Relaxed structures: GaAl3N4

Biaxial strain was applied to GaAl3N4 in the (111) plane. Positive strain is tensile. The atoms and the rest of the lattice relaxed, so that the only stress is the imposed one.

GaAl3N4 (P-43m), relaxed in r2SCAN-L (VASP):
{"group": "P-43m", "cell": {"a": 4.4}, "sites": [["Al", "3c", 0, 0.5, 0.5], ["Ga", "1a", 0, 0, 0], ["N", "4e", 0.2563, 0.2563, 0.2563]]}

GaAl3N4 (P-43m), -1.5% biaxial strain in the (111) plane, relaxed in r2SCAN (VASP):
{"group": "R3m", "cell": {"a": 6.13, "c": 7.666}, "sites": [["Al", "9b", 0.1668, 0.3335, 0.3342], ["Ga", "3a", 0, 0, 0.0015], ["N", "3a", 0, 0, 0.2553], ["N", "9b", 0.0077, 0.5039, 0.2469]]}

GaAl3N4 (P-43m), -1.5% biaxial strain in the (111) plane, relaxed in PBEsol (Quantum ESPRESSO):
{"group": "R3m", "cell": {"a": 6.142, "c": 7.683}, "sites": [["Al", "9b", 0.1667, 0.3335, 0.3343], ["Ga", "3a", 0, 0, 0.0015], ["N", "3a", 0, 0, 0.2545], ["N", "9b", 0.0069, 0.5035, 0.247]]}

GaAl3N4 (P-43m), -1.5% biaxial strain in the (111) plane, relaxed in r2SCAN-L (VASP):
{"group": "R3m", "cell": {"a": 6.129, "c": 7.67}, "sites": [["Al", "9b", 0.1668, 0.3336, 0.3343], ["Ga", "3a", 0, 0, 0.0016], ["N", "3a", 0, 0, 0.2556], ["N", "9b", 0.0081, 0.5041, 0.2467]]}

GaAl3N4 (P-43m), -0.75% biaxial strain in the (111) plane, relaxed in r2SCAN (VASP):
{"group": "R3m", "cell": {"a": 6.177, "c": 7.644}, "sites": [["Al", "9b", 0.1667, 0.3334, 0.3337], ["Ga", "3a", 0, 0, 0.0008], ["N", "3a", 0, 0, 0.2556], ["N", "9b", 0.0078, 0.5039, 0.2475]]}

GaAl3N4 (P-43m), -0.75% biaxial strain in the (111) plane, relaxed in PBEsol (Quantum ESPRESSO):
{"group": "R3m", "cell": {"a": 6.188, "c": 7.66}, "sites": [["Al", "9b", 0.1667, 0.3334, 0.3338], ["Ga", "3a", 0, 0, 0.0007], ["N", "3a", 0, 0, 0.2549], ["N", "9b", 0.007, 0.5035, 0.2477]]}

GaAl3N4 (P-43m), -0.75% biaxial strain in the (111) plane, relaxed in r2SCAN-L (VASP):
{"group": "R3m", "cell": {"a": 6.176, "c": 7.648}, "sites": [["Al", "9b", 0.1667, 0.3335, 0.3338], ["Ga", "3a", 0, 0, 0.0008], ["N", "3a", 0, 0, 0.2559], ["N", "9b", 0.0083, 0.5041, 0.2473]]}

GaAl3N4 (P-43m), +0.75% biaxial strain in the (111) plane, relaxed in r2SCAN (VASP):
{"group": "R3m", "cell": {"a": 6.27, "c": 7.602}, "sites": [["Al", "9b", 0.1667, 0.3334, 0.3337], ["Ga", "3a", 0, 0, 0.0008], ["N", "3a", 0, 0, 0.7438], ["N", "9b", 0.1707, 0.3413, 0.0848]]}

GaAl3N4 (P-43m), +0.75% biaxial strain in the (111) plane, relaxed in PBEsol (Quantum ESPRESSO):
{"group": "R3m", "cell": {"a": 6.282, "c": 7.614}, "sites": [["Al", "9b", 0.1667, 0.3334, 0.3338], ["Ga", "3a", 0, 0, 0.0007], ["N", "3a", 0, 0, 0.7443], ["N", "9b", 0.1702, 0.3405, 0.0846]]}

GaAl3N4 (P-43m), +0.75% biaxial strain in the (111) plane, relaxed in r2SCAN-L (VASP):
{"group": "R3m", "cell": {"a": 6.269, "c": 7.6}, "sites": [["Al", "9b", 0.1667, 0.3334, 0.3337], ["Ga", "3a", 0, 0, 0.0007], ["N", "3a", 0, 0, 0.7434], ["N", "9b", 0.1709, 0.3419, 0.0849]]}

GaAl3N4 (P-43m), +1.5% biaxial strain in the (111) plane, relaxed in r2SCAN (VASP):
{"group": "R3m", "cell": {"a": 6.317, "c": 7.581}, "sites": [["Al", "9b", 0.1668, 0.3335, 0.3341], ["Ga", "3a", 0, 0, 0.0015], ["N", "3a", 0, 0, 0.7435], ["N", "9b", 0.1707, 0.3414, 0.0843]]}

GaAl3N4 (P-43m), +1.5% biaxial strain in the (111) plane, relaxed in PBEsol (Quantum ESPRESSO):
{"group": "R3m", "cell": {"a": 6.329, "c": 7.592}, "sites": [["Al", "9b", 0.1667, 0.3334, 0.3342], ["Ga", "3a", 0, 0, 0.0013], ["N", "3a", 0, 0, 0.7439], ["N", "9b", 0.1703, 0.3406, 0.0841]]}

GaAl3N4 (P-43m), +1.5% biaxial strain in the (111) plane, relaxed in r2SCAN-L (VASP):
{"group": "R3m", "cell": {"a": 6.316, "c": 7.579}, "sites": [["Al", "9b", 0.1667, 0.3335, 0.3341], ["Ga", "3a", 0, 0, 0.0014], ["N", "3a", 0, 0, 0.7432], ["N", "9b", 0.171, 0.342, 0.0844]]}

GaAl3N4 (P-43m), +1.5% biaxial strain in the (111) plane, other dimensions held, relaxed in r2SCAN (VASP):
{"group": "R3m", "cell": {"a": 6.317, "c": 7.623}, "sites": [["Al", "9b", 0.1667, 0.3335, 0.3338], ["Ga", "3a", 0, 0, 0.0011], ["N", "3a", 0, 0, 0.7437], ["N", "9b", 0.1707, 0.3414, 0.0846]]}

GaAl3N4 (P-43m), +1.5% biaxial strain in the (111) plane, other dimensions held, relaxed in PBEsol (Quantum ESPRESSO):
{"group": "R3m", "cell": {"a": 6.329, "c": 7.637}, "sites": [["Al", "9b", 0.1667, 0.3334, 0.3339], ["Ga", "3a", 0, 0, 0.0009], ["N", "3a", 0, 0, 0.7442], ["N", "9b", 0.1703, 0.3405, 0.0844]]}

GaAl3N4 (P-43m), +1.5% biaxial strain in the (111) plane, other dimensions held, relaxed in r2SCAN-L (VASP):
{"group": "R3m", "cell": {"a": 6.316, "c": 7.621}, "sites": [["Al", "9b", 0.1667, 0.3335, 0.3338], ["Ga", "3a", 0, 0, 0.0011], ["N", "3a", 0, 0, 0.7433], ["N", "9b", 0.171, 0.342, 0.0847]]}
